Orthorhombic Ti3MoN2 from first principles

Ti3MoN2 was modelled from Ti3MoN2 (Imm2; itself made from Ti2N by substitution) by rearranging the Ti and Mo atoms into a pattern of space group C222.

Structure relaxed by PBE in the program Quantum ESPRESSO. Relaxed separately: the machine-learned potential PET-OMat-S.

Computing times, on virtual CPUs of a shared server
Method | k-points | One run
PBE (Quantum ESPRESSO) | 6×6×5 | 1.9 min on 6 CPUs
r2SCAN (VASP) | 6×6×5 | not given
PET-OMat-S | n/a | under 1 s on 1 CPU
One run is the wall time to compute the 12-atom cell from scratch, at fixed geometry with those k-points, plus any analysis of its bands, orbitals and charges, which differs between methods.

The density of states is a broadened average over interpolated bands, and can be 20% or more from the value at the Fermi level itself.

The crystal is orthorhombic (C222). Its primitive cell in extended XYZ format, in Å:
12
Lattice="-2.112 2.112 4.3388 2.112 -2.112 4.3388 4.1123 4.1123 0" pbc="T T T"
N -0.056 2.056 2.197
N 4.168 2.056 2.197
N 0 0 0.028
N 2.056 2.056 4.367
Ti 2.11 -0.027 4.49
Ti 2.002 4.14 4.49
Ti 0 0 6.67
Ti -0.027 2.11 4.244
Ti 4.14 2.002 4.244
Ti 0 0 2.064
Mo 2.056 2.056 2.311
Mo 2.056 2.056 6.422

At 0 K, PET-OMat-S finds no imaginary vibration in a supercell of 48 atoms. In PBE another ordering, of space group Pc, lies 20 meV/atom lower.

Property | PBE | PET-OMat-S
Formation energy (eV/atom) | −1.072 | −1.102
Volume per atom (Å³) | 12.56 | 12.55
Bulk modulus (GPa) | n/a | 185
Density of states within 0.4 eV of E_F (states/eV per atom) | 0.68 | n/a

It has no band gap in PBE, and the states at the Fermi level are mainly Ti d and Mo d.